Relaxed structures from a DFT study of interstitial Mo in LiTaO3 (R3c)

They can include metastable forms and reference structures, such as a clean host or a free molecule. Learned potentials proposed many of the starting structures, and made any amorphous part.

A periodic cell (Li16MoO48Ta16, charge +4, net moment 2 μB), relaxed in HSE06:
81
Lattice="5.1374 -8.8982 0 -5.1374 -8.8982 0 -5.1374 -2.9661 -9.201" pbc="T T T"
Li -0.009 -11.862 -9.174
Ta -5.06 -14.843 -8.512
Ta -2.507 -10.356 -8.487
Ta -7.729 -10.311 -8.505
Ta -5.12 -5.954 -8.36
O -4.17 -19.484 -7.492
O -4.11 -16.141 -7.49
O -6.716 -14.997 -7.502
O -1.634 -15.019 -7.454
O -4.434 -13.301 -7.511
O -6.714 -11.695 -7.541
O -1.522 -11.657 -7.502
O -4.175 -10.562 -7.539
O -7.05 -8.841 -7.491
O -1.912 -8.811 -7.525
O -4.471 -4.399 -7.463
O -4.117 -7.237 -7.407
Li -5.135 -17.814 -6.923
Li -2.513 -13.298 -6.939
Li -5.103 -8.894 -6.93
Li -2.567 -4.425 -6.839
Ta -5.192 -11.844 -6.411
Ta -2.561 -16.311 -6.214
Ta 0.045 -11.891 -6.187
Ta -2.428 -7.314 -6.236
O -3.528 -17.649 -5.203
O -3.205 -14.784 -5.186
O -6.065 -13.065 -5.18
O -1.008 -13.146 -5.191
O -3.468 -11.959 -5.154
O -5.663 -10.344 -5.203
O -0.681 -10.317 -5.221
O -3.429 -8.769 -5.161
O -6.039 -7.614 -5.212
O -0.875 -7.623 -5.195
O -3.109 -5.854 -5.206
O -3.486 -3.158 -5.182
Li -7.647 -10.417 -4.637
Li -5.044 -5.892 -4.626
Li -0.028 -5.894 -4.588
Mo -2.592 -10.345 -4.406
Ta -2.55 -13.466 -3.891
Li -5.172 -11.856 -3.856
Ta 0.159 -8.861 -3.888
Ta -5.23 -8.803 -3.888
Ta -2.548 -4.435 -3.856
O -1.944 -11.738 -3.003
O -4.121 -10.258 -2.975
O -1.659 -9.202 -3.014
O -1.624 -17.982 -2.887
O -1.551 -14.654 -2.871
O -4.207 -13.457 -2.904
O 0.965 -13.546 -2.903
O 1.046 -10.2 -2.889
O -4.469 -7.357 -2.919
O 0.655 -7.364 -2.887
O -1.515 -5.727 -2.905
O -1.802 -2.901 -2.912
Li 0.027 -11.848 -2.353
Li -2.525 -7.391 -2.342
Li 2.576 -7.409 -2.166
Li 0.03 -2.988 -1.794
Ta 0.039 -14.814 -1.572
Ta 0.014 -5.91 -1.55
Ta 2.626 -10.389 -1.548
Ta -2.552 -10.392 -1.43
O -0.96 -16.112 -0.604
O -0.594 -13.272 -0.617
O 1.608 -11.695 -0.599
O -0.891 -10.562 -0.604
O -3.201 -8.841 -0.618
O 2.015 -8.85 -0.614
O -0.999 -7.226 -0.624
O -3.464 -6.115 -0.596
O 1.668 -6.15 -0.633
O -0.887 -1.724 -0.566
O -3.538 -11.705 -0.541
O -0.574 -4.392 -0.539
Li 0.077 -8.843 -0.191
Li -2.526 -13.393 -0.028
Li -2.509 -4.43 -0.043

A periodic cell (Li16MoO48Ta16, charge +3, net moment 3 μB), relaxed in HSE06:
81
Lattice="5.1374 -8.8982 0 -5.1374 -8.8982 0 -5.1374 -2.9661 -9.201" pbc="T T T"
Li -0.004 -11.857 -9.18
Ta -5.089 -14.854 -8.502
Ta -2.51 -10.357 -8.488
Ta -7.718 -10.318 -8.498
Ta -5.125 -5.941 -8.368
O -4.185 -10.563 -7.556
O -4.173 -19.475 -7.494
O -4.105 -16.145 -7.497
O -6.721 -15.023 -7.504
O -1.631 -15.012 -7.454
O -4.442 -13.307 -7.528
O -6.713 -11.695 -7.549
O -1.524 -11.657 -7.502
O -7.042 -8.841 -7.495
O -1.908 -8.822 -7.52
O -4.464 -4.393 -7.468
O -4.114 -7.228 -7.438
Li -5.13 -17.802 -6.906
Li -2.527 -13.298 -6.925
Li -5.091 -8.888 -6.912
Li -2.551 -4.445 -6.852
Ta -5.164 -11.852 -6.397
Ta -2.565 -16.314 -6.201
Ta 0.05 -11.882 -6.189
Ta -2.474 -7.367 -6.197
O -3.529 -17.637 -5.197
O -3.202 -14.797 -5.182
O -6.085 -13.078 -5.193
O -1.009 -13.143 -5.201
O -3.525 -12.037 -5.193
O -5.682 -10.359 -5.203
O -0.628 -10.318 -5.206
O -3.504 -8.72 -5.202
O -6.046 -7.615 -5.207
O -0.876 -7.625 -5.199
O -3.121 -5.854 -5.212
O -3.484 -3.156 -5.182
Li -7.654 -10.402 -4.628
Li -5.062 -5.896 -4.62
Li -0.025 -5.896 -4.603
Mo -2.541 -10.379 -4.36
Ta -2.554 -13.438 -3.898
Li -5.175 -11.864 -3.862
Ta -5.195 -8.821 -3.909
Ta 0.131 -8.844 -3.866
Ta -2.547 -4.441 -3.87
O -4.121 -10.277 -2.964
O -1.625 -9.118 -2.952
O -1.606 -17.998 -2.898
O -1.55 -14.657 -2.889
O 0.965 -13.549 -2.909
O -4.209 -13.447 -2.903
O -1.908 -11.787 -2.95
O 1.045 -10.191 -2.889
O -4.47 -7.364 -2.915
O 0.681 -7.34 -2.89
O -1.512 -5.728 -2.91
O -1.806 -2.909 -2.914
Li 0.043 -11.853 -2.326
Li -2.526 -7.382 -2.328
Li 2.593 -7.413 -2.189
Li 0.042 -2.969 -1.8
Ta 0.034 -14.821 -1.585
Ta 2.621 -10.388 -1.558
Ta 0.022 -5.903 -1.556
Ta -2.544 -10.376 -1.449
O -0.966 -16.115 -0.608
O -0.595 -13.278 -0.624
O 1.6 -11.692 -0.613
O -0.896 -10.561 -0.591
O -3.202 -8.837 -0.614
O 2.012 -8.845 -0.621
O -0.991 -7.213 -0.623
O -3.468 -6.121 -0.604
O 1.671 -6.135 -0.626
O -0.576 -4.38 -0.553
O -0.891 -1.714 -0.569
O -3.537 -11.684 -0.545
Li 0.072 -8.847 -0.178
Li -2.528 -13.371 -0.009
Li -2.52 -4.426 -0.04

A periodic cell (Li16MoO48Ta16, charge +2, net moment 2 μB), relaxed in HSE06:
81
Lattice="5.1374 -8.8982 0 -5.1374 -8.8982 0 -5.1374 -2.9661 -9.201" pbc="T T T"
Li -10.26 -11.868 -9.192
Ta -5.112 -14.828 -8.524
Ta -2.511 -10.356 -8.492
Ta -7.731 -10.341 -8.52
Ta -5.088 -5.937 -8.387
O -4.185 -10.557 -7.555
O -4.182 -19.467 -7.486
O -4.096 -16.125 -7.515
O -6.723 -15.037 -7.505
O -1.611 -15.025 -7.469
O -4.428 -13.306 -7.519
O -6.699 -11.688 -7.547
O -1.526 -11.658 -7.505
O -7.055 -8.847 -7.511
O -1.903 -8.825 -7.52
O -4.471 -4.388 -7.461
O -4.113 -7.244 -7.432
Li -5.114 -17.767 -6.913
Li -7.685 -13.347 -6.883
Li -2.502 -13.323 -6.928
Li -5.12 -8.889 -6.914
Ta -5.145 -11.855 -6.392
Ta -2.564 -16.308 -6.224
Ta 0.041 -11.859 -6.181
Ta -2.484 -7.39 -6.186
O -3.54 -17.629 -5.216
O -3.185 -14.792 -5.196
O -6.085 -13.085 -5.196
O -1.01 -13.146 -5.22
O -3.525 -12.019 -5.169
O -5.688 -10.363 -5.211
O -0.646 -10.331 -5.171
O -3.484 -8.735 -5.177
O -6.044 -7.636 -5.22
O -0.87 -7.621 -5.213
O -3.127 -5.86 -5.217
O -3.486 -3.153 -5.183
Li -5.136 -14.8 -4.614
Li -7.662 -10.379 -4.632
Li -5.087 -5.91 -4.631
Mo -2.543 -10.379 -4.17
Ta -2.546 -13.412 -3.902
Li -5.194 -11.869 -3.858
Ta -5.19 -8.841 -3.913
Ta 0.121 -8.839 -3.868
Ta -2.549 -4.446 -3.88
O -1.633 -17.991 -2.915
O -1.539 -14.681 -2.911
O 0.966 -13.562 -2.917
O -4.207 -13.44 -2.911
O -1.832 -11.89 -2.869
O -4.25 -10.312 -2.896
O 1.04 -10.188 -2.895
O -1.569 -9.003 -2.874
O -4.465 -7.383 -2.912
O 0.703 -7.318 -2.909
O -1.51 -5.723 -2.916
O -1.822 -2.912 -2.922
Li 0.083 -11.862 -2.278
Li -2.531 -7.347 -2.284
Li 2.593 -7.41 -2.232
Li 0.045 -2.96 -1.799
Ta 0.022 -14.83 -1.598
Ta -2.546 -10.372 -1.559
Ta 2.621 -10.379 -1.565
Ta 0.031 -5.899 -1.566
O -0.969 -16.128 -0.611
O -0.589 -13.297 -0.618
O 1.596 -11.692 -0.634
O -0.888 -10.578 -0.593
O -3.198 -8.823 -0.61
O 1.996 -8.841 -0.621
O -0.982 -7.2 -0.622
O -3.473 -6.124 -0.618
O 1.678 -6.126 -0.625
O -0.579 -4.382 -0.565
O -0.907 -1.706 -0.563
O -3.559 -11.679 -0.541
Li 0.045 -8.859 -0.198
Li -2.53 -13.342 -0.015
Li -2.525 -4.425 -0.026

A periodic cell (Li16MoO48Ta16, charge +1, net moment 1 μB), relaxed in HSE06:
81
Lattice="5.1374 -8.8982 0 -5.1374 -8.8982 0 -5.1374 -2.9661 -9.201" pbc="T T T"
Li -5.147 -11.876 -9.194
Li -2.577 -7.43 -9.187
Ta -7.663 -10.373 -8.52
Ta -2.639 -10.321 -8.511
Ta -5.165 -6.03 -8.527
Ta -5.154 -14.834 -8.351
O -4.234 -19.43 -7.596
O -1.635 -11.728 -7.598
O -4.478 -4.449 -7.578
O -1.637 -15.085 -7.504
O -6.799 -15.016 -7.452
O -4.495 -13.301 -7.459
O -6.708 -11.674 -7.51
O -4.235 -10.589 -7.51
O -7.075 -8.859 -7.515
O -1.982 -8.835 -7.528
O -4.141 -7.26 -7.503
O -4.161 -16.163 -7.446
Li -2.577 -13.38 -6.913
Li -0.067 -8.875 -6.917
Li -2.575 -4.435 -6.887
Li -5.137 -8.902 -6.843
Ta -0.018 -11.866 -6.518
Ta -2.571 -16.362 -6.169
Ta -5.139 -11.853 -6.158
Ta -2.607 -7.393 -6.14
O -0.819 -10.314 -5.335
O -3.452 -3.123 -5.302
O -3.581 -17.683 -5.207
O -3.206 -14.807 -5.211
O -6.147 -13.163 -5.2
O -0.987 -13.208 -5.242
O -3.504 -12.07 -5.192
O -5.754 -10.326 -5.193
O -3.607 -8.702 -5.189
O -6.096 -7.65 -5.183
O -0.962 -7.633 -5.211
O -3.238 -5.863 -5.189
Li -7.623 -10.338 -4.569
Li -2.678 -10.341 -4.621
Li -5.155 -5.987 -4.613
Li -0.04 -5.963 -4.606
Mo 0.012 -11.765 -4.038
Ta -0.063 -9.004 -3.968
Ta -2.591 -13.403 -3.922
Ta -2.588 -4.357 -3.909
Ta -5.148 -8.899 -3.838
O -1.642 -18.016 -2.881
O -1.581 -14.653 -2.903
O -4.202 -13.563 -2.93
O 0.826 -13.457 -2.914
O -1.824 -11.832 -2.922
O 1.013 -10.306 -2.857
O -4.125 -10.215 -2.899
O -1.651 -9.148 -2.91
O -4.518 -7.351 -2.903
O 0.582 -7.402 -2.924
O -1.605 -5.71 -2.908
O -1.927 -2.897 -2.901
Li -2.579 -7.408 -2.329
Li 2.521 -7.433 -2.297
Li 0.001 -2.978 -2.278
Li 0.021 -11.882 -1.689
Ta -0.026 -5.992 -1.69
Ta -0.021 -14.831 -1.558
Ta -2.564 -10.389 -1.559
Ta 2.566 -10.381 -1.519
O -1.032 -16.125 -0.623
O -3.565 -11.725 -0.642
O -0.941 -10.621 -0.552
O -3.196 -8.87 -0.616
O 1.903 -8.846 -0.632
O -1.028 -7.256 -0.635
O 1.608 -6.156 -0.635
O -3.502 -6.136 -0.64
O -0.625 -4.425 -0.633
O -0.923 -1.716 -0.607
O -0.614 -13.305 -0.541
O 1.562 -11.682 -0.524
Li -5.148 -8.899 -0.236
Li -2.569 -4.456 -0.008

A periodic cell (Li16MoO48Ta16), relaxed in HSE06:
81
Lattice="5.1374 -8.8982 0 -5.1374 -8.8982 0 -5.1374 -2.9661 -9.201" pbc="T T T"
Li -5.146 -11.838 -9.197
Li -7.679 -7.422 -9.198
Ta -7.617 -10.358 -8.528
Ta -2.642 -10.315 -8.527
Ta -5.162 -6.03 -8.531
Ta -5.141 -14.831 -8.353
O -4.211 -19.434 -7.61
O -1.619 -11.723 -7.606
O -4.447 -4.446 -7.596
O -1.636 -15.095 -7.521
O -6.661 -11.667 -7.524
O -4.22 -10.587 -7.507
O -7.064 -8.851 -7.507
O -1.979 -8.829 -7.529
O -4.133 -7.257 -7.503
O -4.161 -16.167 -7.444
O -6.783 -15.006 -7.441
O -4.468 -13.311 -7.449
Li -2.55 -13.386 -6.901
Li -7.675 -13.31 -6.895
Li -0.048 -8.891 -6.909
Li -5.139 -8.899 -6.834
Ta 0.002 -11.87 -6.529
Ta -2.583 -16.342 -6.144
Ta -5.109 -11.865 -6.142
Ta -2.59 -7.392 -6.142
O -0.949 -13.316 -5.333
O -0.803 -10.334 -5.34
O -3.399 -3.032 -5.343
O -3.586 -17.678 -5.201
O -3.186 -14.804 -5.212
O -6.141 -13.147 -5.211
O -3.452 -12.058 -5.197
O -5.726 -10.33 -5.187
O -3.598 -8.691 -5.183
O -6.088 -7.664 -5.181
O -0.96 -7.646 -5.207
O -3.239 -5.849 -5.201
Li -5.143 -14.827 -4.616
Li -7.609 -10.324 -4.592
Li -2.664 -10.327 -4.601
Li -5.138 -6.034 -4.606
Mo 0.008 -11.858 -4.057
Ta -0.07 -9.048 -3.955
Ta -2.67 -4.308 -3.95
Ta -2.421 -13.343 -3.944
Ta -5.141 -8.899 -3.827
O -1.646 -18.011 -2.887
O -1.549 -14.676 -2.907
O -4.139 -13.581 -2.935
O 0.816 -13.488 -2.866
O -1.821 -11.77 -2.869
O 1.006 -10.339 -2.867
O -4.127 -10.214 -2.888
O -1.664 -9.128 -2.91
O -4.501 -7.359 -2.892
O 0.578 -7.435 -2.925
O -1.597 -5.682 -2.92
O -1.923 -2.891 -2.912
Li -5.112 -11.907 -2.316
Li -2.546 -7.371 -2.322
Li 2.514 -7.419 -2.305
Ta -0.009 -5.941 -1.778
Li -0.005 -11.864 -1.702
Ta -0.008 -14.832 -1.536
Ta -2.564 -10.374 -1.538
Ta 2.571 -10.394 -1.533
O -1.023 -16.139 -0.614
O -3.553 -11.719 -0.633
O 1.906 -8.86 -0.635
O -3.198 -8.846 -0.611
O -1.024 -7.224 -0.65
O 1.616 -6.173 -0.646
O -3.492 -6.115 -0.627
O -0.603 -4.41 -0.642
O -0.925 -1.712 -0.605
O -0.628 -13.302 -0.531
O 1.561 -11.691 -0.53
O -0.934 -10.6 -0.53
Li -5.14 -8.893 -0.192
Li 2.549 -4.475 0.001

A periodic cell (Li16MoO48Ta16, charge +6), relaxed in DD-RSH-CAM:
81
Lattice="5.1374 -8.8982 0 -5.1374 -8.8982 0 -5.1374 -2.9661 -9.201" pbc="T T T"
Ta -5.025 -14.811 -8.523
Ta -2.515 -10.357 -8.49
Ta -7.775 -10.292 -8.515
Ta -5.122 -6.019 -8.379
O -4.091 -16.102 -7.483
O -6.697 -15.001 -7.48
O -4.456 -13.283 -7.479
O -6.759 -11.696 -7.541
O -1.512 -11.65 -7.499
O -4.185 -10.576 -7.539
O -7.085 -8.849 -7.476
O -1.923 -8.821 -7.507
O -4.187 -19.482 -7.449
O -1.608 -15.046 -7.438
O -4.106 -7.247 -7.374
O -4.454 -4.439 -7.447
Li -5.115 -17.768 -7.014
Li -2.515 -13.323 -7.043
Li -5.132 -8.899 -6.991
Li -2.548 -4.455 -6.823
Ta -5.273 -11.807 -6.451
Ta 0.075 -12 -6.273
Ta -2.383 -7.288 -6.279
Ta -2.563 -16.32 -6.218
O -3.572 -17.633 -5.198
O -3.184 -14.769 -5.182
O -1.03 -13.119 -5.18
O -6.057 -13.029 -5.173
O -5.656 -10.351 -5.186
O -6.035 -7.654 -5.212
O -0.885 -7.662 -5.18
O -3.077 -5.877 -5.195
O -3.524 -3.179 -5.172
O -3.388 -11.796 -5.115
O -0.875 -10.36 -5.139
O -3.344 -8.942 -5.101
Li -7.695 -10.431 -4.65
Li -5.179 -14.752 -4.633
Li -5.013 -5.91 -4.625
Mo -2.514 -10.384 -4.426
Ta -2.541 -13.515 -3.876
Li -5.225 -11.84 -3.866
Ta -5.249 -8.8 -3.875
Ta 0.184 -8.794 -3.843
Ta -2.547 -4.439 -3.849
O -1.986 -11.7 -3.019
O -4.015 -10.22 -3.012
O -1.649 -9.224 -3.012
O -1.595 -17.996 -2.857
O -1.552 -14.651 -2.851
O 0.976 -13.567 -2.897
O -4.188 -13.444 -2.911
O 1.051 -10.169 -2.89
O -4.489 -7.359 -2.923
O 0.685 -7.345 -2.852
O -1.492 -5.71 -2.904
O -1.823 -2.902 -2.906
Li 0.063 -11.837 -2.365
Li -2.543 -7.369 -2.376
Li 2.602 -7.412 -2.119
Li 0.033 -3.014 -1.8
Ta 0.035 -14.798 -1.564
Ta 2.64 -10.391 -1.546
Ta 0.006 -5.914 -1.542
Ta -2.556 -10.373 -1.399
O -0.978 -16.083 -0.598
O -0.571 -13.26 -0.606
O 1.605 -11.678 -0.59
O -0.899 -10.558 -0.584
O 2.041 -8.852 -0.608
O -3.214 -8.834 -0.601
O -1.02 -7.199 -0.612
O 1.65 -6.159 -0.615
O -3.482 -6.113 -0.581
O -0.891 -1.753 -0.554
O -3.542 -11.693 -0.536
O -0.567 -4.394 -0.526
Li 0.091 -8.823 -0.237
Li -0.054 -17.788 -0.07
Li -2.506 -13.406 -0.088
Li -2.524 -4.426 -0.07

A periodic cell (Li16MoO48Ta16, charge +5, net moment 1 μB), relaxed in DD-RSH-CAM:
81
Lattice="5.1374 -8.8982 0 -5.1374 -8.8982 0 -5.1374 -2.9661 -9.201" pbc="T T T"
Ta -5.028 -14.829 -8.529
Ta -2.509 -10.358 -8.49
Ta -7.75 -10.311 -8.504
Ta -5.123 -5.986 -8.364
O -4.169 -19.488 -7.461
O -4.101 -16.113 -7.484
O -6.702 -14.99 -7.485
O -4.454 -13.293 -7.505
O -6.704 -11.666 -7.528
O -1.508 -11.644 -7.506
O -4.17 -10.564 -7.535
O -7.078 -8.835 -7.494
O -1.928 -8.812 -7.517
O -4.475 -4.416 -7.456
O -1.616 -15.035 -7.438
O -4.111 -7.236 -7.376
Li -5.126 -17.796 -6.971
Li -2.519 -13.293 -6.978
Li -5.134 -8.901 -6.982
Li -2.55 -4.403 -6.835
Ta -5.191 -11.828 -6.407
Ta -2.389 -7.279 -6.281
Ta -2.56 -16.321 -6.222
Ta 0.054 -11.949 -6.219
O -3.551 -17.644 -5.208
O -3.196 -14.786 -5.183
O -1.012 -13.141 -5.186
O -6.059 -13.039 -5.171
O -3.431 -11.919 -5.156
O -0.769 -10.374 -5.157
O -5.656 -10.345 -5.185
O -6.043 -7.653 -5.212
O -0.884 -7.663 -5.199
O -3.082 -5.878 -5.19
O -3.504 -3.183 -5.18
O -3.373 -8.9 -5.104
Li -7.673 -10.442 -4.667
Li -5.032 -5.905 -4.621
Li -0.046 -5.887 -4.608
Mo -2.534 -10.322 -4.405
Ta -2.575 -13.476 -3.914
Li -5.175 -11.847 -3.859
Ta -5.264 -8.814 -3.868
Ta 0.183 -8.833 -3.867
Ta -2.538 -4.435 -3.852
O -2.007 -11.684 -3.031
O -4.081 -10.24 -2.995
O -1.625 -9.201 -3.006
O -1.622 -17.984 -2.859
O -1.549 -14.602 -2.864
O 0.985 -13.559 -2.894
O -4.2 -13.46 -2.904
O 1.056 -10.185 -2.887
O -4.498 -7.36 -2.927
O 0.664 -7.356 -2.874
O -1.497 -5.714 -2.903
O -1.817 -2.899 -2.907
Li 0.042 -11.843 -2.377
Li -2.538 -7.371 -2.361
Li 2.584 -7.384 -2.143
Li 0.024 -3.002 -1.794
Ta 0.033 -14.804 -1.577
Ta 2.631 -10.389 -1.542
Ta 0.01 -5.913 -1.547
Ta -2.561 -10.381 -1.415
O -0.981 -16.087 -0.609
O -0.575 -13.264 -0.609
O 1.608 -11.689 -0.592
O -0.906 -10.572 -0.598
O 2.027 -8.858 -0.601
O -3.201 -8.841 -0.601
O -1.013 -7.202 -0.617
O 1.656 -6.164 -0.629
O -3.485 -6.131 -0.589
O -0.895 -1.746 -0.557
O -3.543 -11.692 -0.537
O -0.558 -4.394 -0.526
Li 0.073 -8.832 -0.2
Li -2.516 -13.408 -0.096
Li -2.513 -4.447 -0.071
Li 5.1 -8.891 -0.01

A periodic cell (Li16MoO48Ta16, charge +4, net moment 2 μB), relaxed in DD-RSH-CAM:
81
Lattice="5.1374 -8.8982 0 -5.1374 -8.8982 0 -5.1374 -2.9661 -9.201" pbc="T T T"
Li -0.011 -11.863 -9.185
Ta -5.06 -14.841 -8.508
Ta -2.507 -10.357 -8.49
Ta -7.733 -10.311 -8.506
Ta -5.118 -5.957 -8.364
O -4.163 -19.497 -7.49
O -4.1 -16.122 -7.486
O -6.707 -15.017 -7.495
O -1.621 -15.036 -7.452
O -4.453 -13.3 -7.501
O -6.705 -11.677 -7.53
O -1.518 -11.645 -7.502
O -4.165 -10.575 -7.531
O -7.068 -8.843 -7.49
O -1.928 -8.817 -7.521
O -4.491 -4.401 -7.46
O -4.108 -7.221 -7.406
Li -2.512 -13.3 -6.955
Li -5.137 -17.816 -6.935
Li -5.101 -8.891 -6.945
Li -2.572 -4.428 -6.848
Ta -5.191 -11.84 -6.402
Ta -2.56 -16.311 -6.217
Ta 0.042 -11.891 -6.186
Ta -2.429 -7.324 -6.227
O -3.535 -17.634 -5.198
O -3.182 -14.786 -5.182
O -1.015 -13.134 -5.192
O -6.065 -13.048 -5.169
O -5.653 -10.346 -5.196
O -0.67 -10.322 -5.216
O -6.045 -7.633 -5.213
O -0.878 -7.636 -5.196
O -3.091 -5.856 -5.204
O -3.497 -3.174 -5.181
O -3.473 -11.962 -5.138
O -3.428 -8.762 -5.149
Li -7.652 -10.424 -4.647
Li -5.04 -5.89 -4.634
Li -0.028 -5.894 -4.598
Mo -2.592 -10.345 -4.409
Ta -2.555 -13.461 -3.892
Li -5.176 -11.853 -3.858
Ta 0.159 -8.862 -3.89
Ta -5.229 -8.803 -3.889
Ta -2.543 -4.436 -3.857
O -1.957 -11.734 -3.005
O -4.108 -10.243 -2.984
O -1.651 -9.219 -3.017
O -1.607 -17.995 -2.882
O -1.546 -14.627 -2.864
O 0.979 -13.558 -2.898
O -4.199 -13.473 -2.904
O 1.055 -10.185 -2.888
O -4.492 -7.354 -2.915
O 0.634 -7.369 -2.882
O -1.51 -5.714 -2.901
O -1.819 -2.902 -2.912
Li 0.034 -11.846 -2.365
Li -2.532 -7.389 -2.355
Li 2.574 -7.408 -2.17
Li 0.027 -2.995 -1.793
Ta 0.036 -14.811 -1.574
Ta 2.628 -10.388 -1.55
Ta 0.013 -5.912 -1.552
Ta -2.549 -10.391 -1.435
O -0.97 -16.094 -0.6
O -0.574 -13.271 -0.611
O 1.602 -11.676 -0.593
O -0.903 -10.573 -0.596
O 2.028 -8.85 -0.614
O -3.182 -8.845 -0.615
O -1.005 -7.209 -0.618
O 1.658 -6.164 -0.63
O -3.477 -6.128 -0.592
O -0.895 -1.739 -0.567
O -3.546 -11.688 -0.545
O -0.559 -4.393 -0.54
Li 0.077 -8.841 -0.204
Li -2.51 -4.429 -0.06
Li -2.525 -13.396 -0.04

A periodic cell (Li16MoO48Ta16, charge +3, net moment 3 μB), relaxed in DD-RSH-CAM:
81
Lattice="5.1374 -8.8982 0 -5.1374 -8.8982 0 -5.1374 -2.9661 -9.201" pbc="T T T"
Li -0.005 -11.857 -9.189
Ta -5.089 -14.853 -8.499
Ta -2.511 -10.356 -8.49
Ta -7.715 -10.32 -8.496
Ta -5.125 -5.94 -8.369
O -4.162 -19.489 -7.49
O -4.097 -16.128 -7.493
O -6.71 -15.039 -7.5
O -1.62 -15.027 -7.451
O -4.46 -13.309 -7.52
O -6.703 -11.676 -7.54
O -1.518 -11.642 -7.501
O -4.173 -10.578 -7.55
O -7.059 -8.843 -7.492
O -1.926 -8.825 -7.517
O -4.482 -4.396 -7.465
O -4.109 -7.212 -7.436
Li -5.131 -17.803 -6.915
Li -2.526 -13.298 -6.935
Li -5.089 -8.888 -6.92
Li -2.552 -4.445 -6.86
Ta -5.161 -11.85 -6.392
Ta -2.563 -16.313 -6.203
Ta 0.049 -11.882 -6.189
Ta -2.476 -7.369 -6.197
O -3.536 -17.621 -5.195
O -3.184 -14.799 -5.177
O -6.089 -13.06 -5.185
O -1.017 -13.127 -5.199
O -3.536 -12.044 -5.182
O -5.666 -10.363 -5.195
O -0.616 -10.323 -5.202
O -3.507 -8.707 -5.196
O -6.056 -7.63 -5.204
O -0.888 -7.639 -5.197
O -3.103 -5.857 -5.209
O -3.496 -3.171 -5.179
Li -5.163 -14.795 -4.612
Li -7.657 -10.404 -4.638
Li -5.061 -5.895 -4.629
Mo -2.542 -10.378 -4.365
Ta -2.553 -13.438 -3.898
Li -5.176 -11.863 -3.866
Ta -5.197 -8.821 -3.91
Ta 0.132 -8.844 -3.868
Ta -2.546 -4.442 -3.872
O -1.926 -11.784 -2.957
O -4.109 -10.26 -2.971
O -1.617 -9.136 -2.959
O -1.595 -18.012 -2.894
O -1.543 -14.638 -2.883
O 0.979 -13.563 -2.904
O -4.2 -13.462 -2.902
O 1.052 -10.175 -2.887
O -4.49 -7.366 -2.911
O 0.661 -7.344 -2.886
O -1.507 -5.713 -2.907
O -1.822 -2.912 -2.912
Li 0.043 -11.853 -2.337
Li -2.526 -7.383 -2.338
Li 2.592 -7.412 -2.196
Li 0.043 -2.97 -1.804
Ta 0.036 -14.819 -1.584
Ta 2.62 -10.388 -1.559
Ta 0.021 -5.903 -1.557
Ta -2.542 -10.377 -1.452
O -0.973 -16.098 -0.606
O -0.578 -13.28 -0.618
O 1.593 -11.674 -0.608
O -0.907 -10.574 -0.589
O -3.183 -8.842 -0.61
O 2.027 -8.847 -0.619
O -0.998 -7.198 -0.62
O -3.479 -6.137 -0.598
O 1.659 -6.149 -0.625
O -0.56 -4.38 -0.552
O -0.899 -1.728 -0.57
O -3.545 -11.668 -0.547
Li 0.072 -8.846 -0.187
Li -2.521 -4.426 -0.051
Li -2.528 -13.372 -0.019

A periodic cell (Li16MoO48Ta16, charge +2, net moment 2 μB), relaxed in DD-RSH-CAM:
81
Lattice="5.1374 -8.8982 0 -5.1374 -8.8982 0 -5.1374 -2.9661 -9.201" pbc="T T T"
Ta -5.12 -14.825 -8.525
Ta -7.73 -10.352 -8.521
Ta -2.51 -10.357 -8.49
Ta -5.08 -5.933 -8.394
O -4.17 -19.484 -7.484
O -4.091 -16.109 -7.515
O -6.715 -15.051 -7.501
O -1.598 -15.038 -7.471
O -4.451 -13.308 -7.512
O -6.687 -11.672 -7.534
O -1.521 -11.644 -7.503
O -4.172 -10.571 -7.543
O -7.071 -8.849 -7.513
O -1.92 -8.83 -7.515
O -4.49 -4.389 -7.456
O -4.104 -7.224 -7.431
Li -5.115 -17.771 -6.923
Li -7.689 -13.348 -6.89
Li -2.502 -13.326 -6.94
Li -5.117 -8.885 -6.927
Ta -5.136 -11.848 -6.381
Ta -2.566 -16.311 -6.24
Ta 0.032 -11.855 -6.176
Ta -2.484 -7.399 -6.181
O -3.543 -17.613 -5.215
O -3.168 -14.795 -5.198
O -6.086 -13.065 -5.183
O -1.021 -13.135 -5.218
O -3.536 -12.029 -5.151
O -5.678 -10.362 -5.201
O -0.629 -10.332 -5.162
O -3.492 -8.716 -5.163
O -6.053 -7.649 -5.222
O -0.875 -7.632 -5.21
O -3.105 -5.862 -5.214
O -3.5 -3.171 -5.181
Li -5.138 -14.8 -4.623
Li -7.668 -10.387 -4.642
Li -5.082 -5.908 -4.638
Mo -2.542 -10.375 -4.18
Ta -2.55 -13.422 -3.903
Li -5.194 -11.865 -3.856
Ta -5.2 -8.837 -3.912
Ta 0.128 -8.838 -3.873
Ta -2.545 -4.444 -3.88
O -1.625 -17.995 -2.91
O -1.538 -14.666 -2.906
O 0.978 -13.575 -2.91
O -4.199 -13.459 -2.909
O -1.856 -11.886 -2.882
O -4.234 -10.293 -2.908
O 1.05 -10.171 -2.892
O -1.558 -9.023 -2.881
O -4.489 -7.383 -2.907
O 0.69 -7.321 -2.906
O -1.505 -5.711 -2.91
O -1.836 -2.909 -2.921
Li 0.078 -11.862 -2.29
Li -2.53 -7.354 -2.294
Li 2.591 -7.408 -2.231
Li 0.049 -2.957 -1.796
Ta 0.023 -14.829 -1.596
Ta -2.546 -10.371 -1.563
Ta 2.621 -10.378 -1.565
Ta 0.03 -5.898 -1.563
O -0.977 -16.11 -0.605
O -0.574 -13.298 -0.616
O 1.592 -11.674 -0.629
O -0.896 -10.595 -0.597
O -3.176 -8.824 -0.61
O 2.011 -8.843 -0.616
O -0.986 -7.188 -0.619
O -3.484 -6.14 -0.613
O 1.667 -6.14 -0.619
O -0.564 -4.382 -0.567
O -0.914 -1.718 -0.567
O -3.569 -11.665 -0.548
Li 0.044 -8.863 -0.209
Li -2.533 -13.342 -0.025
Li -5.12 -8.903 -0.002
Li -2.525 -4.425 -0.038
